Tetragonal Sc2MnCuC from first principles

This crystal was modelled from Sc2MnAuC (P4/mmm) by replacing Au by Cu.

Structure relaxed by PBEsol in the program VASP. Also run on that structure: the hybrid HSE06 (our DFT code).

Computing times, on virtual CPUs of a shared AMD EPYC server
Method | k-points | One run
PBEsol (VASP) | 8×8×10 | not given
r2SCAN (our DFT code) | 8×8×10 | 1.9 min on 1 CPU
HSE06 (our DFT code) | 7×7×8 | 40 s on 6 CPUs
HSE03 (our DFT code) | 7×7×8 | 61 s on 6 CPUs
PBEsol+DMFT (w2dynamics) | 14×12×12 | not given
One run is the wall time to compute the 5-atom cell from scratch, at fixed geometry with those k-points, plus any analysis of its bands, orbitals and charges, which differs between methods. DMFT's k-points and times are for primitive cells, which can have fewer atoms, and one run covers its bands and all the iterations of its loop.

The formation energy's elemental references include diamond-cubic C and antiferromagnetic fcc Mn. The anisotropy is the energy with the spins across an axis, as a mean over such directions, less that with them along it. Here that axis is the crystal's main axis of symmetry. It is the spin-orbit part alone, with no dipolar or shape energy, for a perfectly ordered crystal at 0 K, from the magnetic force theorem on a finer k-mesh than the one listed (in the first method, 15×15×18). In tests on 17 metals, PBEsol gave the measured sign for 16, but came within a factor of two for only 10. HSE06 tends to make a metal's bands too wide and its moments too large, so a GGA is often nearer to measurement. Bulk Sc2MnCuC was computed with parallel spins. At its relaxed geometry under PBEsol, the lower of two antiparallel starts ends about 25 meV per magnetic atom lower, so the moment, gap and stability given are not the ground state's.

data_Sc2MnCuC
_symmetry_space_group_name_H-M 'P4/mmm'
_symmetry_Int_Tables_number 123
_cell_length_a 4.474
_cell_length_b 4.474
_cell_length_c 3.666
_cell_angle_alpha 90
_cell_angle_beta 90
_cell_angle_gamma 90
loop_
_atom_site_label
_atom_site_fract_x
_atom_site_fract_y
_atom_site_fract_z
C1 0 0 0.5
Sc1 0 0.5 0.5
Mn1 0 0 0
Cu1 0.5 0.5 0

Formation energy (eV/atom): PBEsol gives −0.282
Spin moment per atom (μB): PBEsol gives 0.26, HSE06 gives 0.59
Volume per atom (Å³): PBEsol gives 14.68
Magnetocrystalline anisotropy (positive for an easy axis), in meV/atom: PBEsol gives −0.057

It has no band gap in PBEsol, and the states at the Fermi level are mainly Mn d and Sc d. It has none in HSE06 or HSE03 either. In our DFT code, PBEsol gives a magnetocrystalline anisotropy (positive for an easy axis) of −0.080 meV/atom. LDA in our DFT code disagrees on the spin moment per atom, giving 0.00 μB. Dynamical mean-field theory (PBEsol+DMFT in w2dynamics; U = 6 eV and J = 0.76 eV on Mn d) describes the paramagnet at 600 K. Such results depend on U and J. The paramagnet is a metal whose quasiparticles are damped, so its mass enhancement is rough. It has a mass enhancement of 2.5 and unscreened d moments of up to 1.6 μB.

At 0 K, PBEsol finds no imaginary vibration at the zone centre, though the machine-learned potential PET-OMat-S finds it unstable, with imaginary vibration in a supercell of 80 atoms (down to 28i cm⁻¹).